Relaxed structures: FeRh

In FeRh, every Fe atom was replaced by Al, Ti, Mn or Zr. Each began in the structure of FeRh, and the atoms and the lattice relaxed within its symmetry.

AlRh (Pm-3m), relaxed in optB88-vdW (VASP):
{"group": "Pm-3m", "cell": {"a": 3.001}, "sites": [["Al", "1a", 0, 0, 0], ["Rh", "1b", 0.5, 0.5, 0.5]]}

TiRh (Pm-3m), unstable to distortion according to a learned potential, relaxed in optB88-vdW (VASP):
{"group": "Pm-3m", "cell": {"a": 3.102}, "sites": [["Rh", "1b", 0.5, 0.5, 0.5], ["Ti", "1a", 0, 0, 0]]}

MnRh (Pm-3m), spin-polarized, relaxed in optB88-vdW (VASP):
{"group": "Pm-3m", "cell": {"a": 3.024}, "sites": [["Mn", "1a", 0, 0, 0], ["Rh", "1b", 0.5, 0.5, 0.5]]}

ZrRh (Pm-3m), unstable to distortion according to a learned potential, relaxed in optB88-vdW (VASP):
{"group": "Pm-3m", "cell": {"a": 3.291}, "sites": [["Rh", "1b", 0.5, 0.5, 0.5], ["Zr", "1a", 0, 0, 0]]}

AlRh (Pm-3m), held on the lattice of FeRh, relaxed in PBE (Quantum ESPRESSO):
{"group": "Pm-3m", "cell": {"a": 3.009}, "sites": [["Al", "1a", 0, 0, 0], ["Rh", "1b", 0.5, 0.5, 0.5]]}

AlRh (Pm-3m), held on the lattice of FeRh, relaxed in optB88-vdW (VASP):
{"group": "Pm-3m", "cell": {"a": 3.0}, "sites": [["Al", "1a", 0, 0, 0], ["Rh", "1b", 0.5, 0.5, 0.5]]}
